HfTi2Re (Immm)

This crystal was derived from Ti3Cr (Imm2) by replacing 33.3% of the Ti by Hf in an ordered pattern, then replacing Cr by Re.

Method
Structure relaxed by r2SCAN in our DFT code. Also run on that structure: RPA@r2SCAN (VASP). Relaxed separately: the hybrid HSE06 (our DFT code) and PBEsol (our DFT code).

Computing times, on virtual CPUs of a shared AMD EPYC server
Method | k-points | One run
r2SCAN (our DFT code) | 12×12×12 | 1.9 min on 1 CPU
r2SCAN (VASP) | 12×12×12 | not given
PBEsol (our DFT code) | 12×12×12 | 84 s on 1 CPU
LAK (VASP) | 12×12×12 | not given
MS0 (VASP) | 12×12×12 | not given
HSE06 (our DFT code) | 10×10×10 | 64 s on 8 CPUs
RPA@r2SCAN (VASP) | n/a | not given
One run is the wall time to compute the 4-atom cell from scratch, at fixed geometry with those k-points, plus any analysis of its bands, orbitals and charges, which differs between methods. The RPA's time for a cell covers about twenty starts of its program, on the primitive cell and several k-meshes, which count as one run.

The RPA's numerical error is about 5 meV per atom in a crystal with a clear gap and 15 in one without, or at times three times that, so it doesn't resolve smaller differences. The Fermi velocity is from interpolated bands, which at times puts it 10 to 20% too low. HSE06 tends to make a metal's bands too wide and its moments too large, so a GGA is often nearer to measurement. The density of states is a broadened average over interpolated bands, and can be 20% or more from the value at the Fermi level itself.

Properties
Property | r2SCAN | HSE06 | PBEsol | RPA@r2SCAN
Formation energy (eV/atom) | −0.284 | −0.305 | −0.242 | −0.231
Volume per atom (Å³) | 17.57 | 17.64 | 17.04 | n/a
Bulk modulus (GPa) | n/a | n/a | 150 | n/a
Density of states at E_F (states/eV per atom) | 0.87 | 0.48 | 1.07 | n/a
Shear modulus (GPa) | n/a | n/a | 76 | n/a
Debye temperature from elasticity (K) | n/a | n/a | 335 | n/a
Highest phonon at Γ (cm⁻¹) | 267 | 292 | 254 | n/a
Mean Fermi velocity (10⁵ m/s) | 2.9 | 3.8 | 2.9 | n/a

It has no band gap in r2SCAN, and the states at the Fermi level are mainly Ti d. It has none in HSE06 either.

Stability
At 0 K, r2SCAN finds no imaginary vibration at the zone centre.

Structure
data_HfTi2Re
_symmetry_space_group_name_H-M 'Immm'
_symmetry_Int_Tables_number 71
_cell_length_a 3.22
_cell_length_b 4.644
_cell_length_c 9.4
_cell_angle_alpha 90
_cell_angle_beta 90
_cell_angle_gamma 90
loop_
_atom_site_label
_atom_site_fract_x
_atom_site_fract_y
_atom_site_fract_z
Hf1 0 0.5 0
Ti1 0 0 0.2192
Re1 0.5 0 0